WIrGe (F-43m)

WIrGe was derived from TiIrGe (F-43m) by replacing Ti by W.

The geometry is from r2SCAN (our DFT code, 500 eV cutoff) under symmetry constraints. Values from the hybrid HSE06 (our DFT code) follow a separate relaxation.

Computing times, on virtual CPUs of a shared AMD EPYC server
Method | k-points | One run
r2SCAN (our DFT code) | 10×10×10 | 14 s on 1 CPU
LAK (VASP) | 10×10×10 | not given
HSE06 (our DFT code) | 8×8×8 | 45 s on 2 CPUs
HISS+SOC (our DFT code) | 8×8×8 | 94 s on 8 CPUs
One run is the wall time to compute the 3-atom cell from scratch, at fixed geometry with those k-points, plus any analysis of its bands, orbitals and charges, which differs between methods.

The plasma energy is the unscreened one, from the bands' slopes on the Fermi surface, which was sampled on a fine grid of its own, and not on the k-mesh. It is not the plasmon's energy, which is shifted by transitions between bands. Among metals that have been measured, Drude fits to optical data mostly come within 10% of such values for simple and noble metals. They are up to about 40% lower for transition metals and their compounds, and lower still for strongly correlated ones. Spin-orbit coupling can matter with Ir and W: in tests on metals with 5d elements, it lowered the plasma energy by 5% typically and 17% at most. The resistivity is only the part that phonons cause in a perfect, ordered crystal, by the Boltzmann equation with harmonic phonons and no thermal expansion. In tests, half of 74 compounds measured 1.1 to 2 times r2SCAN's value, or 1.2 to 2.1 times PBEsol's, in part from their defects. A quarter measured more, carbides often several times as much, and a few about a third less than was computed. Spin-orbit coupling is left out, and can matter with Ir or W: in tests with Ta, W, Re, Ir and Pt, leaving it out put the resistivity 4 to 36% low. With a mean free path under about 3 nm a real metal's resistivity begins to saturate. That is left out, and may be why PBEsol puts titanium's and vanadium's about 25% high. Vanadium's is 60% high in r2SCAN, which makes its coupling too strong. HSE06 tends to make a metal's bands too wide and its moments too large, so a GGA is often nearer to measurement.

The crystal is cubic (F-43m). Its primitive cell in POSCAR format:
WIrGe
1.0
0 2.9566 2.9566
2.9566 0 2.9566
2.9566 2.9566 0
W Ge Ir
1 1 1
Direct
0 0 0
0.5 0.5 0.5
0.75 0.75 0.75

Formation energy (eV/atom): r2SCAN gives 0.006, HSE06 gives 0.001
Volume per atom (Å³): r2SCAN gives 17.23, HSE06 gives 17.06
Resistivity from phonons at 300 K (mean over directions), in μΩ cm: r2SCAN gives 39.2
Drude plasma energy (mean over directions), in eV: r2SCAN gives 4.70

It has no band gap in r2SCAN, and the states at the Fermi level are mainly W d. It has none in HSE06 or HISS+SOC either.

At 0 K, r2SCAN finds no imaginary vibration in a supercell of 192 atoms.